Relaxed structures: InGaO3

One point defect at a time was put into InGaO3: Ga vacancy; In-on-Ga antisite. The perfect cell has 30 atoms. Its lattice was held, and the atoms relaxed.

A neutral Ga vacancy in InGaO3 (P63/mmc), 30-atom cell, spin-polarized, relaxed in PBEsol (VASP):
{"group": "P-62m", "cell": {"a": 5.765, "c": 12.063}, "sites": [["Ga", "2d", "1/3", "2/3", 0.5], ["Ga", "3f", 0, 0.6656, 0], ["In", "6i", 0, 0.3319, 0.2506], ["O", "2e", 0, 0, 0.3291], ["O", "3f", 0, 0.3318, 0], ["O", "3g", 0, 0.3539, 0.5], ["O", "4h", "1/3", "2/3", 0.3354], ["O", "6i", 0, 0.6626, 0.1618]]}

A neutral In-on-Ga antisite in InGaO3 (P63/mmc), 30-atom cell, relaxed in PBEsol (VASP):
{"group": "P-62m", "cell": {"a": 5.765, "c": 12.063}, "sites": [["Ga", "2d", "1/3", "2/3", 0.5], ["Ga", "3f", 0, 0.6669, 0], ["In", "1b", 0, 0, 0.5], ["In", "6i", 0, 0.3364, 0.246], ["O", "2e", 0, 0, 0.3279], ["O", "3f", 0, 0.3335, 0], ["O", "3g", 0, 0.359, 0.5], ["O", "4h", "1/3", "2/3", 0.3342], ["O", "6i", 0, 0.6672, 0.1606]]}
